Relaxed structures: BaAl2O4

In BaAl2O4, a fraction x of the Al atoms was replaced by Ga. Every composition used one cell of 14 atoms with 4 of these sites, and the atoms and the lattice relaxed.

BaAl2O4 (Ama2), relaxed in AM05 (VASP):
{"group": "Ama2", "cell": {"a": 8.787, "b": 9.119, "c": 5.188}, "sites": [["Al", "8c", 0.0545, 0.3294, 0.0135], ["Ba", "4b", 0.25, 0.0013, 0.9967], ["O", "4a", 0, 0, 0.6414], ["O", "4b", 0.25, 0.3143, 0.0779], ["O", "8c", 0.0298, 0.3196, 0.6763]]}

BaAl2O4 (Ama2), relaxed in PBEsol+D3 (SIESTA):
{"group": "Ama2", "cell": {"a": 8.788, "b": 9.108, "c": 5.118}, "sites": [["Al", "8c", 0.0534, 0.3303, 0.0135], ["Ba", "4b", 0.25, 0.0063, 0.0025], ["O", "4a", 0, 0, 0.6509], ["O", "4b", 0.25, 0.3172, 0.0726], ["O", "8c", 0.0258, 0.3244, 0.6714]]}

Ba2Al3GaO8 (P1), relaxed in PBEsol (our DFT code):
14
Lattice="8.7828 0.0015 0.0041 -0.002 -4.5644 -2.587 -0.0004 4.5809 -2.6158" pbc="T T T"
O 8.43 1.627 -4.283
Ga 0.457 -1.555 -2.541
Al 3.93 -1.551 -2.533
Al 4.869 1.577 -2.535
Al 8.286 1.571 -2.528
O 2.235 -1.838 -2.163
O 6.579 1.619 -2.142
O 4.29 0.047 -1.889
O 0.098 0.087 -1.803
O 0.209 3.001 -1.776
O 4.748 -2.854 -1.673
O 4.172 2.965 -1.695
Ba 2.202 0.007 -0.018
Ba 6.57 -0.034 -0.027

Ba2Al3GaO8 (P1), relaxed in HSE06 (our DFT code):
14
Lattice="8.8286 -0.0033 0.0003 0.0016 -4.5725 -2.6049 -0.0018 4.586 -2.6285" pbc="T T T"
O 4.239 -1.626 -4.284
O 8.483 1.659 -4.286
Ga 0.463 -1.55 -2.557
Al 3.95 -1.555 -2.55
Ba 6.606 4.565 -2.635
Al 4.9 1.566 -2.545
Al 8.323 1.567 -2.542
O 2.248 -1.838 -2.24
O 6.614 1.56 -2.188
O 4.293 0.045 -1.922
O 0.128 0.099 -1.838
O 0.164 2.998 -1.763
O 4.752 -2.838 -1.658
Ba 2.22 -0.009 -0.015

BaAlGaO4 (Cc), relaxed in PBEsol (our DFT code):
{"group": "Cc", "cell": {"a": 5.244, "b": 9.192, "c": 8.794, "beta": 90.07}, "sites": [["Al", "4a", 0.0125, 0.3294, 0.5545], ["Ba", "4a", 0.4892, 0.4973, 0.2519], ["Ga", "4a", 0.0104, 0.3267, 0.9478], ["O", "4a", 0.0971, 0.3052, 0.7461], ["O", "4a", 0.1485, 0.4972, 0.5019], ["O", "4a", 0.1607, 0.1815, 0.4617], ["O", "4a", 0.1774, 0.1717, 0.036]]}

BaAlGaO4 (Cc), relaxed in AM05 (VASP):
{"group": "Cc", "cell": {"a": 5.27, "b": 9.206, "c": 8.826, "beta": 90.14}, "sites": [["Al", "4a", 0.0126, 0.3304, 0.5547], ["Ba", "4a", 0.4887, 0.499, 0.2528], ["Ga", "4a", 0.0108, 0.3256, 0.9474], ["O", "4a", 0.0952, 0.3057, 0.7461], ["O", "4a", 0.1464, 0.4988, 0.5033], ["O", "4a", 0.1631, 0.1843, 0.4609], ["O", "4a", 0.1789, 0.1713, 0.0348]]}

BaAlGaO4 (Cc), relaxed in r2SCAN+D4 (our DFT code):
{"group": "Cc", "cell": {"a": 5.223, "b": 9.218, "c": 8.819, "beta": 90.07}, "sites": [["Al", "4a", 0.0129, 0.3302, 0.5548], ["Ba", "4a", 0.4943, 0.4958, 0.2518], ["Ga", "4a", 0.0111, 0.3273, 0.9476], ["O", "4a", 0.0911, 0.3088, 0.7461], ["O", "4a", 0.1456, 0.4971, 0.5018], ["O", "4a", 0.1619, 0.1828, 0.4644], ["O", "4a", 0.1787, 0.1728, 0.0335]]}

BaAlGaO4 (Cc), relaxed in HSE06 (our DFT code):
{"group": "Cc", "cell": {"a": 5.275, "b": 9.213, "c": 8.849, "beta": 90.01}, "sites": [["Al", "4a", 0.0131, 0.329, 0.555], ["Ba", "4a", 0.4908, 0.4993, 0.2508], ["Ga", "4a", 0.0111, 0.3277, 0.9474], ["O", "4a", 0.0898, 0.3079, 0.7461], ["O", "4a", 0.1441, 0.4961, 0.5011], ["O", "4a", 0.165, 0.1826, 0.465], ["O", "4a", 0.1818, 0.1754, 0.0345]]}

BaAlGaO4 (Cc), relaxed in PBEsol+D3 (SIESTA):
{"group": "Cc", "cell": {"a": 5.207, "b": 9.224, "c": 8.774, "beta": 90.04}, "sites": [["Al", "4a", 0.0116, 0.3313, 0.5541], ["Ba", "4a", 0.4919, 0.493, 0.2529], ["Ga", "4a", 0.0098, 0.3259, 0.9492], ["O", "4a", 0.0999, 0.3053, 0.7461], ["O", "4a", 0.1537, 0.4989, 0.5033], ["O", "4a", 0.1558, 0.1811, 0.4611], ["O", "4a", 0.173, 0.166, 0.0332]]}

Ba2AlGa3O8 (P1), relaxed in PBEsol (our DFT code):
14
Lattice="8.8166 0.0011 -0.0059 0.0012 -4.6247 -2.6597 0.0023 4.6078 -2.6302" pbc="T T T"
O 0.386 -1.642 -4.348
Al 0.483 -1.58 -2.585
Ga 3.932 -1.619 -2.599
Ga 4.878 1.56 -2.596
Ga 8.372 1.604 -2.596
O 2.164 -1.736 -2.1
O 6.617 1.921 -2.098
O 8.767 -0.049 -1.894
O 4.678 -3.108 -1.794
O 8.511 -2.954 -1.801
O 4.517 -0.067 -1.808
O 3.98 2.944 -1.775
Ba 2.209 0.035 -0.08
Ba 6.65 -0.006 -0.067

Ba2AlGa3O8 (P1), relaxed in HSE06 (our DFT code):
14
Lattice="8.8819 0.0051 -0.0058 -0.0009 -4.6362 -2.6739 0.0044 4.6214 -2.6479" pbc="T T T"
O 4.676 1.525 -4.43
O 0.387 -1.692 -4.345
Al 0.49 -1.584 -2.592
Ga 3.955 -1.612 -2.606
Ga 4.917 1.568 -2.61
Ga 8.432 1.604 -2.609
O 6.668 1.937 -2.179
O 2.18 -1.662 -2.141
O 8.785 -0.064 -1.931
O 8.63 -2.959 -1.787
O 4.585 -0.07 -1.848
O 4.017 2.925 -1.761
Ba 2.218 0.017 -0.055
Ba 6.694 0.02 -0.062

BaGa2O4 (Ama2), relaxed in r2SCAN+D4 (our DFT code):
{"group": "Ama2", "cell": {"a": 8.849, "b": 9.308, "c": 5.312}, "sites": [["Ba", "4b", 0.25, 0.0045, 0.9869], ["Ga", "8c", 0.0529, 0.3276, 0.0096], ["O", "4a", 0, 0, 0.6514], ["O", "4b", 0.25, 0.3001, 0.1079], ["O", "8c", 0.0407, 0.3251, 0.6651]]}

BaGa2O4 (Ama2), relaxed in PBEsol+D3 (SIESTA):
{"group": "Ama2", "cell": {"a": 8.781, "b": 9.326, "c": 5.311}, "sites": [["Ba", "4b", 0.25, 0.0074, 0.9835], ["Ga", "8c", 0.052, 0.3274, 0.0076], ["O", "4a", 0, 0, 0.6592], ["O", "4b", 0.25, 0.2957, 0.1186], ["O", "8c", 0.0418, 0.3297, 0.6596]]}
